Computed properties of Cu7Te (Fm-3m)

This crystal was modelled from Pd7Te (Fm-3m) by replacing Pd by Cu.

How was it computed?
We optimised the atoms and lattice with plane-wave PBEsol, keeping the symmetry. For comparison we relaxed it with the machine-learned potential PET-MAD-S 1.6.

Computing times, on virtual CPUs of a shared AMD EPYC server
Method | k-points | One run
PBEsol | 8×8×8 | 15 s on 1 CPU
r2SCAN | 8×8×8 | 32 s on 1 CPU
HSE06 | 7×7×7 | 39 s on 6 CPUs
HSE12 | 7×7×7 | 38 s on 6 CPUs
PET-MAD-S 1.6 | n/a | under 1 s on 1 CPU
One run is the wall time to compute the 8-atom cell from scratch, at fixed geometry with those k-points, plus any analysis of its bands, orbitals and charges, which differs between methods.

The resistivity is only the part that phonons cause in a perfect, ordered crystal, by the Boltzmann equation with harmonic phonons and no thermal expansion. In tests, half of 74 compounds measured 1.1 to 2 times r2SCAN's value, or 1.2 to 2.1 times PBEsol's, in part from their defects. A quarter measured more, carbides often several times as much, and a few about a third less than was computed.

Where are the atoms?
The crystal is cubic (Fm-3m). Its primitive cell in extended XYZ format, in Å:
8
Lattice="0 3.7211 3.7211 3.7211 0 3.7211 3.7211 3.7211 0" pbc="T T T"
Cu 0 0 0
Cu 0 1.861 1.861
Cu 1.861 3.721 1.861
Cu 3.721 1.861 1.861
Cu 1.861 0 1.861
Cu 1.861 1.861 3.721
Cu 1.861 1.861 0
Te 3.721 3.721 3.721

What is known of its stability?
At 0 K, PBEsol finds no imaginary vibration in a supercell of 64 atoms. In PBEsol it is unstable against its elements.

What does the calculation predict?
Method | Formation energy (eV/atom) | Volume per atom (Å³) | Resistivity from phonons at 300 K (mean over directions), in μΩ cm | Bulk modulus (GPa)
PBEsol | 0.160 | 12.88 | 15.2 | 137
PET-MAD-S 1.6 | 0.183 | 13.25 | n/a | 117

It has no band gap in PBEsol, and the states at the Fermi level are mainly Cu s, Cu d and Cu p. It has none in HSE06 or HSE12 either. The tight-binding model GFN1-xTB disagrees on the volume per atom, giving 14.58 Å³.